Relaxed structures: K2CaC2O6

The amount of Sr in K2CaC2O6 was varied, by putting it in place of one K atom in cells of 44 and 22 atoms. In each cell the atoms and the lattice relaxed.

K2CaC2O6 (R-3m), relaxed in PBE (SIESTA):
{"group": "R-3m", "cell": {"a": 5.421, "c": 18.522}, "sites": [["C", "6c", 0, 0, 0.4118], ["Ca", "3a", 0, 0, 0], ["K", "6c", 0, 0, 0.2096], ["O", "18h", 0.054, 0.527, 0.2542]]}

Sr substituting for K in K2CaC2O6 (R-3m), 12.5% Sr, relaxed in r2SCAN (VASP):
{"group": "R3m", "cell": {"a": 10.709, "c": 18.187}, "sites": [["C", "3a", 0, 0, 0.4146], ["C", "3a", 0, 0, 0.5865], ["C", "9b", 0.0045, 0.5022, 0.5819], ["C", "9b", 0.008, 0.504, 0.4172], ["Ca", "3a", 0, 0, 0.9996], ["Ca", "9b", 0.0023, 0.5012, 0], ["K", "3a", 0, 0, 0.2092], ["K", "9b", 0.0085, 0.5043, 0.2097], ["K", "9b", 0.1669, 0.3339, 0.1253], ["O", "9b", 0.0697, 0.1394, 0.4145], ["O", "9b", 0.0941, 0.1883, 0.9107], ["O", "9b", 0.1394, 0.0697, 0.5869], ["O", "9b", 0.2027, 0.1014, 0.0762], ["O", "18c", 0.0223, 0.2527, 0.752], ["O", "18c", 0.0944, 0.398, 0.9191], ["Sr", "3a", 0, 0, 0.7961]]}

Sr substituting for K in K2CaC2O6 (R-3m), 12.5% Sr, relaxed in LDA (VASP):
{"group": "R3m", "cell": {"a": 10.545, "c": 17.497}, "sites": [["C", "3a", 0, 0, 0.4169], ["C", "3a", 0, 0, 0.5862], ["C", "9b", 0.0044, 0.5022, 0.5802], ["C", "9b", 0.0077, 0.5038, 0.4179], ["Ca", "3a", 0, 0, 0.0001], ["Ca", "9b", 0.0038, 0.5019, 0.9998], ["K", "3a", 0, 0, 0.2079], ["K", "9b", 0.0082, 0.5041, 0.21], ["K", "9b", 0.1668, 0.3336, 0.1257], ["O", "9b", 0.0705, 0.141, 0.4166], ["O", "9b", 0.0933, 0.1865, 0.9099], ["O", "9b", 0.1411, 0.0705, 0.5869], ["O", "9b", 0.2004, 0.1002, 0.0776], ["O", "18c", 0.0208, 0.2522, 0.7521], ["O", "18c", 0.0936, 0.3991, 0.9178], ["Sr", "3a", 0, 0, 0.7956]]}

Sr substituting for K in K2CaC2O6 (R-3m), 12.5% Sr, relaxed in PBE (SIESTA):
{"group": "R3m", "cell": {"a": 10.792, "c": 18.448}, "sites": [["C", "3a", 0, 0, 0.4146], ["C", "3a", 0, 0, 0.5893], ["C", "9b", 0.0041, 0.5021, 0.5819], ["C", "9b", 0.0082, 0.5041, 0.4159], ["Ca", "3a", 0, 0, 0.9989], ["Ca", "9b", 0.0038, 0.5019, 0.0001], ["K", "3a", 0, 0, 0.2112], ["K", "9b", 0.0006, 0.5003, 0.7904], ["K", "9b", 0.0085, 0.5043, 0.2119], ["O", "9b", 0.0701, 0.1402, 0.4147], ["O", "9b", 0.0938, 0.1876, 0.9105], ["O", "9b", 0.1402, 0.0701, 0.5895], ["O", "9b", 0.2019, 0.101, 0.0746], ["O", "18c", 0.0211, 0.252, 0.7512], ["O", "18c", 0.0941, 0.399, 0.9194], ["Sr", "3a", 0, 0, 0.7945]]}

Sr substituting for K in K2CaC2O6 (R-3m), 25% Sr, spin-polarized, relaxed in r2SCAN (VASP):
22
Lattice="-2.6767 -4.6368 0.0002 2.6772 -4.6371 0 2.6765 1.5453 11.6974" pbc="T T T"
Ca 2.677 -4.637 0.075
O -1.143 -3.751 1.557
O 1.144 -3.751 1.559
O 0 -1.771 1.559
C 0 -3.091 1.77
Sr 0 -6.183 2.246
K 2.677 -4.637 3.88
C 0 -3.091 4.035
O 1.532 -7.068 4.235
O 0 -4.414 4.235
O 1.145 -2.43 4.234
Ca 0 -6.183 5.763
O 1.558 -5.283 7.214
C 2.677 -4.637 7.209
O 2.677 -3.345 7.213
O 1.119 -0.646 7.213
K 0 -3.091 7.988
K 2.677 -1.546 9.538
O 2.677 -5.929 10.326
C 2.677 -4.637 10.328
O 1.558 -3.992 10.326
O 3.795 -3.992 10.326

Sr substituting for K in K2CaC2O6 (R-3m), 25% Sr, spin-polarized, relaxed in LDA (VASP):
22
Lattice="-2.6329 -4.5612 -0.0001 2.6337 -4.5617 0 2.6334 1.5204 11.368" pbc="T T T"
Ca 2.634 -4.562 0.061
O -1.136 -3.697 1.523
O 1.136 -3.697 1.521
O 0 -1.729 1.521
C 0 -3.041 1.732
Sr -0.001 -6.083 2.177
K 2.634 -4.562 3.771
C 0.001 -3.041 3.905
O 1.495 -6.945 4.112
O 0.001 -4.356 4.112
O 1.14 -2.383 4.108
Ca 0 -6.082 5.61
O 1.519 -5.205 7.038
C 2.633 -4.562 7.034
O 2.633 -3.275 7.037
O 1.114 -0.644 7.037
K 0 -3.041 7.783
K 2.634 -1.52 9.25
O 2.635 -5.848 10.008
C 2.635 -4.561 10.009
O 1.52 -3.918 10.008
O 3.749 -3.918 10.007

Sr substituting for K in K2CaC2O6 (R-3m), 25% Sr, spin-polarized, relaxed in PBE (SIESTA):
22
Lattice="-2.6924 -4.6632 -0.0005 2.6922 -4.6631 0 2.6936 1.5551 11.9529" pbc="T T T"
Ca 2.693 -4.663 0.097
O -1.157 -3.777 1.605
O 1.159 -3.777 1.606
O 0.001 -1.771 1.606
C 0.001 -3.108 1.815
Sr 0.001 -6.217 2.31
K 2.693 -4.663 3.972
C 0 -3.108 4.105
O 1.532 -7.101 4.313
O 0 -4.449 4.313
O 1.161 -2.438 4.313
Ca 0 -6.218 5.866
O 1.558 -5.318 7.341
C 2.692 -4.663 7.332
O 2.692 -3.354 7.341
O 1.134 -0.655 7.341
K 0 -3.109 8.128
K 2.694 -1.554 9.777
O 2.694 -5.972 10.577
C 2.694 -4.662 10.585
O 1.56 -4.007 10.577
O 3.828 -4.007 10.579
